Computed properties of Ta3AgAu (Fmm2)

Ta3AgAu was modelled from Ta3Cu2 (I4/mmm) by replacing Cu by Ag, then replacing 50% of the Ag by Au in an ordered pattern, then rearranging the Au and Ag atoms into a pattern of space group Fmm2.

Method
We optimised the atoms and lattice with plane-wave r2SCAN in our DFT code, keeping the symmetry. We then ran the hybrid HSE06 (our DFT code) on the result. For comparison we relaxed it with the machine-learned potential PET-OMAD-S.

Computing times, on virtual CPUs of a shared AMD EPYC server
Method | k-points | One run
r2SCAN (our DFT code) | 7×7×7 | 3.5 min on 2 CPUs
r2SCAN (VASP) | 7×7×7 | not given
HSE06 (our DFT code) | 7×7×7 | 2.7 min on 16 CPUs
PET-OMAD-S | n/a | under 1 s on 1 CPU
One run is the wall time to compute the 15-atom cell from scratch, at fixed geometry with those k-points, plus any analysis of its bands, orbitals and charges, which differs between methods.

HSE06 tends to make a metal's bands too wide and its moments too large, so a GGA is often nearer to measurement. The density of states is a broadened average over interpolated bands, and can be 20% or more from the value at the Fermi level itself. The k-mesh alone can make changes of about 3% in the density of states, so its trend here is hardly resolved.

Structure
The crystal is orthorhombic (Fmm2). Its primitive cell in POSCAR format:
Ta3AgAu
1.0
-3.3662 3.3667 0
-3.3719 -6.7376 0
1.6831 -1.6833 7.7259
Au Ag Ta
3 3 9
Direct
0.5343 0.6702 0.3984
0.8641 0.3298 0.3984
0.8019 0 0.6038
0.2035 0 0.4071
0.4658 0.3367 0.5949
0.1291 0.6633 0.5949
0.6653 0.3334 0.9973
0.0023 0 0.0047
0.3319 0.6666 0.9973
0.7345 0.6689 0.8001
0.0656 0.3311 0.8001
0.4021 0 0.8041
0.267 0.3355 0.1984
0.6011 0 0.2022
0.9314 0.6645 0.1984

Properties
Formation energy (eV/atom): r2SCAN gives −0.016, PET-OMAD-S gives −0.035
Volume per atom (Å³): r2SCAN gives 17.53, PET-OMAD-S gives 17.17
Bulk modulus (GPa): PET-OMAD-S gives 182
Density of states within 0.4 eV of E_F (states/eV per atom): r2SCAN gives 0.56, HSE06 gives 0.46

It has no band gap in r2SCAN, and the states at the Fermi level are mainly Ta d. It has none in HSE06 either.

Stability
At 0 K, PET-OMAD-S finds no imaginary vibration in a supercell of 30 atoms.